Orthorhombic FePdCoNi6 from first principles

This crystal was modelled from Fe2CoNi6 (Fmmm) by replacing 50% of the Fe by Pd in an ordered pattern.

How was it computed?
Structure relaxed by r2SCAN in the program VASP. Relaxed separately: PBEsol (VASP) and the machine-learned potential MACE-MPA-0.

Computing times, on virtual CPUs of a shared Intel Xeon server
Method | k-points | One run
r2SCAN (VASP) | 10×10×10 | not given
PBEsol (VASP) | 10×10×10 | not given
MACE-MPA-0 | n/a | 1 s on 1 CPU
PBEsol+DMFT (w2dynamics) | 10×10×10 | 30 min on 16 CPUs
One run is the wall time to compute the 9-atom cell from scratch, at fixed geometry with those k-points, plus any analysis of its bands, orbitals and charges, which differs between methods. DMFT's k-points and times are for primitive cells, which can have fewer atoms, and one run covers its bands and all the iterations of its loop.

r2SCAN tends to overstate a metal's moments. The spins were started parallel, and another order may lie lower.

Where are the atoms?
data_FePdCoNi6
_symmetry_space_group_name_H-M 'Fmm2'
_symmetry_Int_Tables_number 42
_cell_length_a 3.545
_cell_length_b 10.725
_cell_length_c 10.647
_cell_angle_alpha 90
_cell_angle_beta 90
_cell_angle_gamma 90
loop_
_atom_site_label
_atom_site_fract_x
_atom_site_fract_y
_atom_site_fract_z
Pd1 0 0 0.3334
Fe1 0 0 0.6605
Co1 0 0 0.0066
Ni1 0 0.331 0.0027
Ni2 0 0.1694 0.1634
Ni3 0 0.3275 0.3337

What is known of its stability?
At 0 K, MACE-MPA-0 finds no imaginary vibration in a supercell of 72 atoms. Its r2SCAN energy of mixing from Fe2CoNi6 and Pd2CoNi6 in the Fmmm structure is −10 meV/atom.

What does the calculation predict?
Formation energy (eV/atom): r2SCAN gives −0.034, PBEsol gives −0.012, MACE-MPA-0 gives −0.010
Spin moment per atom (μB): r2SCAN gives 1.03, PBEsol gives 0.93
Volume per atom (Å³): r2SCAN gives 11.24, PBEsol gives 10.98, MACE-MPA-0 gives 11.61
Bulk modulus (GPa): MACE-MPA-0 gives 198

It has no band gap in r2SCAN, and the states at the Fermi level are mainly Ni d. r2SCAN in the program GPAW has no result, as it didn't converge within the allowed steps. Dynamical mean-field theory (PBEsol+DMFT in w2dynamics; U = 7.3 eV and J = 0.88 eV on Co d; U = 6.6 eV and J = 0.82 eV on Fe d; U = 8.5 eV and J = 0.93 eV on Ni d; U = 5.1 eV and J = 0.7 eV on Pd d) describes the paramagnet at 600 K. Such results depend on U and J. The paramagnet is a metal whose carriers scatter off the localised d electrons of Fe, so no mass enhancement is given. It has unscreened d moments of up to 2.6 μB.